Monoclinic Sc8C2N2Se3S from first principles

This crystal was modelled from Sc4CNSe2 (P2/m) by replacing 25% of the Se by S in an ordered pattern.

Method
r2SCAN: meta-GGA DFT (VASP), gave the structure
PBEsol: plane-wave DFT (Quantum ESPRESSO), relaxed for itself
PET-OMAD-S: machine-learned potential, relaxed for itself

Computing times, on virtual CPUs of a shared Intel Xeon server
Method | k-points | One run
r2SCAN (VASP) | 5×5×5 | not given
r2SCAN (GPAW) | 5×5×5 | 1.9 h on 8 CPUs
PBEsol (Quantum ESPRESSO) | 5×5×5 | not given
PET-OMAD-S | n/a | under 1 s on 1 CPU
One run is the wall time to compute the 16-atom cell from scratch, at fixed geometry with those k-points, plus any analysis of its bands, orbitals and charges, which differs between methods.

The formation energy's elemental references include diamond-cubic C and the S8 molecule. The density of states is a broadened average over interpolated bands, and can be 20% or more from the value at the Fermi level itself.

Structure
The crystal is monoclinic (C2/m). Its primitive cell in POSCAR format:
Sc8C2N2Se3S
1.0
-5.9922 3.4628 -0.0015
-5.9922 -3.4628 -0.0015
3.9962 0 6.0337
C N Sc S Se
2 2 8 1 3
Direct
0 0 0
0.5 0.5 0
0 0.5 0
0.5 0 0
0.271 0.2665 0.8017
0.7665 0.771 0.8017
0.729 0.7335 0.1983
0.2335 0.229 0.1983
0.2358 0.7358 0.2011
0.7331 0.2331 0.1983
0.2669 0.7669 0.8017
0.7642 0.2642 0.7989
0.5 0 0.5
0 0.5 0.5
0 0 0.5
0.5 0.5 0.5

Properties
Formation energy (eV/atom): r2SCAN gives −1.735, PBEsol gives −1.599, PET-OMAD-S gives −1.600
Volume per atom (Å³): r2SCAN gives 15.65, PBEsol gives 15.08, PET-OMAD-S gives 15.11
Bulk modulus (GPa): PET-OMAD-S gives 127
Density of states within 0.4 eV of E_F (states/eV per atom): r2SCAN gives 0.28, PBEsol gives 0.27

It has no band gap in r2SCAN, and the states at the Fermi level are mainly Sc d.

Stability
At 0 K, PET-OMAD-S finds no imaginary vibration in a supercell of 64 atoms. Its r2SCAN energy of mixing from Sc4CNSe2 and Sc4CNS2 in the P2/m structure is +7 meV/atom.